Relaxed structures: MoAs

The amount of P in strained MoAs was varied, by putting it in place of one As atom in cells of 36, 20 and 8 atoms. In each cell the atoms and the lattice normal to the strained plane relaxed.

MoAs (I41md), under +0.5% of biaxial strain in the (001) plane, relaxed in PBEsol (VASP):
{"group": "I4_1md", "cell": {"a": 3.343, "c": 11.436}, "sites": [["As", "4a", 0, 0, 0.8323], ["Mo", "4a", 0, 0, 0.2507]]}

P substituting for As in MoAs (I41md), under +0.5% of biaxial strain in the (001) plane, 5.56% P, relaxed in PBEsol (VASP):
{"group": "Imm2", "cell": {"a": 10.029, "b": 10.029, "c": 11.383}, "sites": [["As", "2b", 0, 0.5, 0.3316], ["As", "4c", 0.1651, 0, 0.8314], ["As", "4c", 0.1666, 0.5, 0.5823], ["As", "4d", 0, 0.1665, 0.3318], ["As", "4d", 0, 0.3336, 0.0834], ["As", "8e", 0.1672, 0.3339, 0.833], ["As", "8e", 0.1675, 0.168, 0.5815], ["Mo", "2a", 0, 0, 0.5004], ["Mo", "2b", 0, 0.5, 0.7501], ["Mo", "4c", 0.1632, 0, 0.2462], ["Mo", "4c", 0.1665, 0.5, 0.0007], ["Mo", "4d", 0, 0.1681, 0.7504], ["Mo", "4d", 0, 0.334, 0.5004], ["Mo", "8e", 0.1622, 0.1619, 0.003], ["Mo", "8e", 0.1671, 0.3331, 0.2515], ["P", "2a", 0, 0, 0.0832]]}

P substituting for As in MoAs (I41md), under +0.5% of biaxial strain in the (001) plane, 10% P, relaxed in PBEsol (VASP):
20
Lattice="6.6862 3.3431 0 3.3431 -6.6862 0 1.6716 5.0147 -5.6637" pbc="T T T"
Mo 6.606 -0.045 -5.628
Mo 10.089 3.289 -5.626
Mo 3.283 3.397 -5.626
Mo 6.767 6.731 -5.628
P 5.015 -1.672 -4.711
As 8.337 1.649 -4.743
As 4.987 1.694 -4.737
As 5.035 5.037 -4.743
As 8.385 4.992 -4.737
Mo 5.027 -3.308 -2.87
Mo 5.002 -0.035 -2.87
Mo 8.358 0 -2.808
Mo 8.37 3.326 -2.825
Mo 5.002 3.36 -2.825
As 3.34 -1.677 -1.893
As 6.689 -1.666 -1.893
As 10.045 -1.673 -1.927
As 3.343 1.672 -1.868
As 6.671 1.673 -1.927
Mo 5.015 -1.672 -0.004

P substituting for As in MoAs (I41md), under +0.5% of biaxial strain in the (001) plane, 25% P, relaxed in PBEsol (VASP):
8
Lattice="3.3431 -3.3431 0 3.3431 3.3431 0 1.6716 -1.6716 5.6044" pbc="T T T"
Mo 1.672 -1.672 0.04
Mo 5.015 -1.672 0.051
P 3.343 -3.343 0.9
As 3.343 0 0.95
Mo 3.337 -1.75 2.777
Mo 6.692 -1.593 2.777
As 5.052 -3.339 3.718
As 4.978 -0.004 3.718
